Computed properties of ReNiSn (P-42m)

ReNiSn was built from MnNiSn (F-43m) by replacing Mn by Re, then rearranging the Re and Sn atoms into a pattern of space group P-42m.

The geometry is from r2SCAN (VASP, 450 eV cutoff) under symmetry constraints. Values from PBEsol (VASP) and the machine-learned potential PET-OMat-S follow a separate relaxation.

Computing times, on virtual CPUs of a shared Intel Xeon server
Method | k-points | One run
r2SCAN (VASP) | 6×6×6 | 98 s on 16 CPUs
PBEsol (VASP) | 6×6×6 | 2.5 min on 4 CPUs
PET-OMat-S | n/a | under 1 s on 1 CPU
One run is the wall time to compute the 12-atom cell from scratch, at fixed geometry with those k-points, plus any analysis of its bands, orbitals and charges, which differs between methods.

A machine-learned potential finds that this structure, once disturbed, distorts and gains at least 24 meV per atom. The properties listed below are for a state with no moment on Ni. The density of states is a broadened average over interpolated bands, and can be 20% or more from the value at the Fermi level itself.

The crystal is tetragonal (P-42m). Its primitive cell in extended XYZ format, in Å:
12
Lattice="0 0 5.8315 5.8315 0 0 0 5.8721 0" pbc="T T T"
Re 0 0 0
Re 2.916 2.936 0
Re 0 2.936 2.916
Re 2.916 2.936 2.916
Sn 2.916 0 2.916
Sn 0 0 2.916
Sn 2.916 0 0
Sn 0 2.936 0
Ni 4.414 4.414 4.414
Ni 1.417 1.458 4.414
Ni 4.414 1.458 1.417
Ni 1.417 4.414 1.417

At 0 K, PET-OMat-S finds it unstable, with imaginary vibration at the zone centre (down to 53i cm⁻¹). In r2SCAN another ordering, of space group F-43m, lies 50 meV/atom lower.

Method | Formation energy (eV/atom) | Volume per atom (Å³) | Density of states within 0.4 eV of E_F (states/eV per atom)
r2SCAN | 0.509 | 16.64 | 1.00
PBEsol | 0.467 | 16.42 | 1.05
PET-OMat-S | 0.476 | 17.12 | n/a

It has no band gap in r2SCAN, and the states at the Fermi level are mainly Re d and Ni d.